Crystal record: Ca2Sc2Sb2P (I4/mmm)

The starting structure is a calculated one from the Alexandria database (agm004543378).

Method
Our DFT code relaxed the cell in r2SCAN, with our DFT code's soft PAW datasets, plane waves to 500 eV, Gaussian smearing of 0.1 eV. That geometry also served for the hybrid HSE06 (our DFT code). A copy was also relaxed with PBEsol (our DFT code) and the machine-learned potential MACE-MPA-0.

Computing times, on virtual CPUs of a shared AMD EPYC server
Method | k-points | One run
r2SCAN (our DFT code) | 8×8×8 | 56 s on 1 CPU
r2SCAN (VASP) | 8×8×8 | not given
PBEsol (our DFT code) | 8×8×8 | 38 s on 1 CPU
r2SCAN+SOC (our DFT code) | 8×8×8 | 65 s on 2 CPUs
HSE06 (our DFT code) | 8×8×8 | 32 s on 12 CPUs
MACE-MPA-0 | n/a | under 1 s on 1 CPU
One run is the wall time to compute the 7-atom cell from scratch, at fixed geometry with those k-points, plus any analysis of its bands, orbitals and charges, which differs between methods.

The formation energy's elemental references include orthorhombic P. HSE06 tends to make a metal's bands too wide and its moments too large, so a GGA is often nearer to measurement. The density of states is a broadened average over interpolated bands, and can be 20% or more from the value at the Fermi level itself.

Structure
The crystal is tetragonal, I4/mmm (No. 139), with a = 4.878 Å, c = 16.074 Å. Its sites are P 2a (0, 0, 0); Ca 4e (0, 0, 0.1729); Sc 4c (0, 1/2, 0); Sb 4e (0, 0, 0.3704).

Properties
Property | Method and value
Formation energy (eV/atom) | r2SCAN gives −1.235, PBEsol gives −1.089, MACE-MPA-0 gives −1.070
Volume per atom (Å³) | r2SCAN gives 27.32, PBEsol gives 26.46, MACE-MPA-0 gives 27.36
Bulk modulus (GPa) | PBEsol gives 56, MACE-MPA-0 gives 52
Density of states at E_F (states/eV per atom) | r2SCAN gives 0.63, HSE06 gives 0.53, PBEsol gives 0.67
Shear modulus (GPa) | PBEsol gives 32, MACE-MPA-0 gives 32
Debye temperature from elasticity (K) | PBEsol gives 314, MACE-MPA-0 gives 314
Highest phonon at Γ (cm⁻¹) | PBEsol gives 496, MACE-MPA-0 gives 476

It has no band gap in r2SCAN, and the states at the Fermi level are mainly Sc d. It has none in HSE06 either.

Stability
At 0 K, PBEsol finds no imaginary vibration at the zone centre, though MACE-MPA-0 finds a vibration that is very soft or unstable.